Magnetic moments of HoNiB4 (I4/mmm)

The starting structure is Materials Project mp-1192149.

VASP relaxed the atoms and the lattice in PBE, with PBE PAW potentials (B, Ni_pv, Ho_3), a 520 eV cutoff, Gaussian smearing of 0.1 eV and 5×5×5 k-points along the computed cell's own vectors. The spins are collinear and spin–orbit coupling is left out, so no moment has an orbital part. An atom's moment is the part within a sphere round it, so the atoms' moments needn't add up to the cell's.

Computing times, on virtual CPUs of a shared Intel Xeon server
Method | k-points | Work | Runs | Total CPU time
PBE (VASP) | 5×5×5 | 1 cell of 24 atoms, relaxed | 4 | 1.7 h
A total includes any relaxation, mostly from another method's geometry, and further runs for band edges, spin states, other properties or references, whose cells and meshes can differ.

The 4f electrons of Ho are frozen in the core, as in Ho³⁺, so no computed moment includes theirs. By Hund's rules the free ion has 10 μB, from spin and orbit together, and a crystal's field can lower that. The PBE formation energy is against the pure elements, each relaxed by the same method, and has no fitted corrections. In a test on known compounds, such values lay typically 0.05 eV per atom from measured enthalpies, and over 0.18 in one case of ten. It doesn't show whether the crystal is stable against other compounds.

Property | Method and value
Net spin moment of the 24-atom cell, without the 4f electrons of Ho | PBE gives 0.00 μB
Formation energy | PBE gives −0.581 eV/atom
Volume | PBE gives 9.98 Å³ per atom

In PBE the state given has no atom with a moment of 0.1 μB or more, and no gap or one of under 0.1 eV. Its spins started with sizes of 1.5 μB on Ni. The crystal was first relaxed from a start with parallel spins, and two other patterns of signs were then tried at that geometry. Both ended with much the same moments as the first. An order that wasn't tried may lie lower. The relaxation kept the symmetry of the atoms and their starting spins. Any distortions of under 0.02 Å were then averaged out.

The crystal is tetragonal, I4/mmm (No. 139), with a = 7.510 Å, c = 8.494 Å. These and the sites are of the conventional cell, and the computed one has 24 atoms.

Element | Site | Position | Spin moment in PBE, without the 4f electrons of Ho (μB)
B | 16l | 0.1114, 0.2754, 0 | 0.00
B | 16m | 0.2667, 0.2667, 0.1528 | 0.00
Ni | 8j | 0, 0.2288, 1/2 | 0.00
Ho | 4e | 0, 0, 0.2037 | 0.00
Ho | 4d | 0, 1/2, 1/4 | 0.00